Crystal record: Pd4Ag2Au3 (Immm)

This crystal was modelled from Pd4Ag5 (I4/mmm) by replacing 60% of the Ag by Cd in an ordered pattern, then replacing Cd by Au.

How was it computed?
We optimised the atoms and lattice with plane-wave r2SCAN in VASP, keeping the symmetry. For comparison we relaxed it with PBEsol (VASP) and the machine-learned potential PET-MAD-S 1.6.

Computing times, on virtual CPUs of a shared AMD EPYC server
Method | k-points | One run
r2SCAN (VASP) | 9×9×9 | not given
r2SCAN (GPAW) | 9×9×9 | 27 min on 8 CPUs
PBEsol (VASP) | 9×9×9 | not given
v2-sregTM (VASP) | 9×9×9 | not given
PET-MAD-S 1.6 | n/a | under 1 s on 1 CPU
One run is the wall time to compute the 9-atom cell from scratch, at fixed geometry with those k-points, plus any analysis of its bands, orbitals and charges, which differs between methods.

The density of states is a broadened average over interpolated bands, and can be 20% or more from the value at the Fermi level itself.

What does the calculation predict?
Property | Method and value
Formation energy (eV/atom) | r2SCAN gives −0.107, PBEsol gives −0.082, PET-MAD-S 1.6 gives −0.077
Volume per atom (Å³) | r2SCAN gives 16.28, PBEsol gives 15.73, PET-MAD-S 1.6 gives 16.36
Bulk modulus (GPa) | PET-MAD-S 1.6 gives 128
Density of states at E_F (states/eV per atom) | r2SCAN gives 0.48, PBEsol gives 0.53

It has no band gap in r2SCAN, and the states at the Fermi level are mainly Pd d.

What is known of its stability?
At 0 K, PET-MAD-S 1.6 finds no imaginary vibration in a supercell of 72 atoms.

Where are the atoms?
The crystal is orthorhombic (Immm). Its primitive cell in extended XYZ format, in Å:
9
Lattice="-4.2933 4.2624 2.0013 4.2933 -4.2624 2.0013 4.2933 4.2624 -2.0013" pbc="T T T"
Pd 2.856 2.845 0
Pd 1.437 1.417 2.001
Pd 1.437 -1.417 2.001
Pd 2.856 5.68 0
Au 0 0 0
Au 2.839 0 0
Au 5.747 0 0
Ag 0 2.821 0
Ag 0 5.704 0